Relaxed structures: Ti2MoN3

In Ti2MoN3, every Ti atom was replaced by Zr or Hf. Each began in the structure of Ti2MoN3, and the atoms and the lattice relaxed within its symmetry.

Hf2MoN3 (P-3m1), held on the lattice of Ti2MoN3, relaxed in PBEsol (VASP):
{"group": "P-3m1", "cell": {"a": 2.958, "c": 7.501}, "sites": [["Hf", "2d", "1/3", "2/3", 0.1703], ["Mo", "1b", 0, 0, 0.5], ["N", "1a", 0, 0, 0], ["N", "2d", "1/3", "2/3", 0.6624]]}
